Computed properties of Hf4ZnInN2 (P-6m2)

Hf4ZnInN2 was derived from Ti4ZnInN2 (P-6m2) by replacing Ti by Hf.

Our DFT code relaxed the cell in r2SCAN, with our DFT code's soft PAW datasets, plane waves to 500 eV, Gaussian smearing of 0.1 eV. A copy was also relaxed with PBEsol (our DFT code).

Computing times, on virtual CPUs of a shared AMD EPYC server
Method | k-points | One run
r2SCAN (our DFT code) | 14×14×3 | 1.9 min on 1 CPU
PBEsol (our DFT code) | 14×14×3 | 76 s on 1 CPU
TM (VASP) | 14×14×3 | not given
r2SCAN+rVV10+SOC (our DFT code) | 14×14×3 | 2.7 min on 2 CPUs
HSE06 (our DFT code) | 11×11×3 | 78 s on 8 CPUs
One run is the wall time to compute the 8-atom cell from scratch, at fixed geometry with those k-points, plus any analysis of its bands, orbitals and charges, which differs between methods.

The resistivity is only the part that phonons cause in a perfect, ordered crystal, by the Boltzmann equation with harmonic phonons and no thermal expansion. In tests, half of 74 compounds measured 1.1 to 2 times r2SCAN's value, or 1.2 to 2.1 times PBEsol's, in part from their defects. A quarter measured more, carbides often several times as much, and a few about a third less than was computed. Spin-orbit coupling is left out, and can matter with Hf: in tests with Ta, W, Re, Ir and Pt, leaving it out put the resistivity 4 to 36% low. The mean over directions is the inverse of the mean conductivity, and is near a polycrystal's value.

data_Hf4ZnInN2
_symmetry_space_group_name_H-M 'P-6m2'
_symmetry_Int_Tables_number 187
_cell_length_a 3.234
_cell_length_b 3.234
_cell_length_c 14.236
_cell_angle_alpha 90
_cell_angle_beta 90
_cell_angle_gamma 120
loop_
_atom_site_label
_atom_site_fract_x
_atom_site_fract_y
_atom_site_fract_z
N1 0.3333 0.6667 0.24
Hf1 0.6667 0.3333 0.3281
Hf2 0 0 0.1541
Zn1 0.6667 0.3333 0
In1 0 0 0.5

Method | Formation energy (eV/atom) | Volume per atom (Å³) | Resistivity from phonons at 300 K (mean over directions), in μΩ cm | Bulk modulus (GPa)
r2SCAN | −1.093 | 16.12 | 48.9 | n/a
PBEsol | −1.089 | 15.82 | 45.6 | 156

It has no band gap in r2SCAN, and the states at the Fermi level are mainly Hf d. It has none in HSE06 either.

At 0 K, r2SCAN finds no imaginary vibration in a supercell of 400 atoms.